Relaxed structures: LaYP2O8

The amount of Ge in LaYP2O8 was varied, by putting it in place of one P atom (site 1 of 2) in cells of 36 and 24 atoms. In each cell the atoms and the lattice relaxed.

Ge substituting for P (site 1 of 2) in LaYP2O8 (I-4m2), 16.7% Ge, spin-polarized, relaxed in r2SCAN (VASP):
{"group": "I-4m2", "cell": {"a": 7.097, "c": 18.73}, "sites": [["Ge", "2b", 0, 0, 0.5], ["La", "2c", 0, 0.5, 0.25], ["La", "4f", 0, 0.5, 0.5848], ["O", "8i", 0, 0.1671, 0.8864], ["O", "8i", 0, 0.1679, 0.218], ["O", "8i", 0, 0.1779, 0.5642], ["O", "8i", 0, 0.3256, 0.7011], ["O", "8i", 0, 0.3259, 0.0338], ["O", "8i", 0, 0.3266, 0.3664], ["P", "2d", 0, 0.5, 0.75], ["P", "4e", 0, 0, 0.1658], ["P", "4f", 0, 0.5, 0.0837], ["Y", "2a", 0, 0, 0], ["Y", "4e", 0, 0, 0.3315]]}

Ge substituting for P (site 1 of 2) in LaYP2O8 (I-4m2), 16.7% Ge, spin-polarized, relaxed in PBEsol (VASP):
{"group": "I-4m2", "cell": {"a": 7.079, "c": 18.648}, "sites": [["Ge", "2b", 0, 0, 0.5], ["La", "2c", 0, 0.5, 0.25], ["La", "4f", 0, 0.5, 0.5846], ["O", "8i", 0, 0.1682, 0.8871], ["O", "8i", 0, 0.1691, 0.2188], ["O", "8i", 0, 0.1785, 0.5648], ["O", "8i", 0, 0.3245, 0.7004], ["O", "8i", 0, 0.3246, 0.0332], ["O", "8i", 0, 0.3253, 0.3657], ["P", "2d", 0, 0.5, 0.75], ["P", "4e", 0, 0, 0.1659], ["P", "4f", 0, 0.5, 0.0837], ["Y", "2a", 0, 0, 0], ["Y", "4e", 0, 0, 0.3315]]}

Ge substituting for P (site 1 of 2) in LaYP2O8 (I-4m2), 25% Ge, spin-polarized, relaxed in r2SCAN (VASP):
{"group": "P-4m2", "cell": {"a": 7.121, "c": 6.272}, "sites": [["Ge", "1c", 0.5, 0.5, 0.5], ["La", "2g", 0, 0.5, 0.2347], ["O", "4j", 0, 0.1663, 0.1565], ["O", "4j", 0, 0.3257, 0.589], ["O", "4k", 0.1724, 0.5, 0.8848], ["O", "4k", 0.3205, 0.5, 0.3097], ["P", "1a", 0, 0, 0], ["P", "2g", 0, 0.5, 0.7361], ["Y", "1b", 0.5, 0.5, 0], ["Y", "1d", 0, 0, 0.5]]}

Ge substituting for P (site 1 of 2) in LaYP2O8 (I-4m2), 25% Ge, spin-polarized, relaxed in PBEsol (VASP):
{"group": "P-4m2", "cell": {"a": 7.1, "c": 6.246}, "sites": [["Ge", "1c", 0.5, 0.5, 0.5], ["La", "2g", 0, 0.5, 0.2351], ["O", "4j", 0, 0.1674, 0.1589], ["O", "4j", 0, 0.3244, 0.5872], ["O", "4k", 0.1736, 0.5, 0.8874], ["O", "4k", 0.3198, 0.5, 0.3079], ["P", "1a", 0, 0, 0], ["P", "2g", 0, 0.5, 0.7363], ["Y", "1b", 0.5, 0.5, 0], ["Y", "1d", 0, 0, 0.5]]}
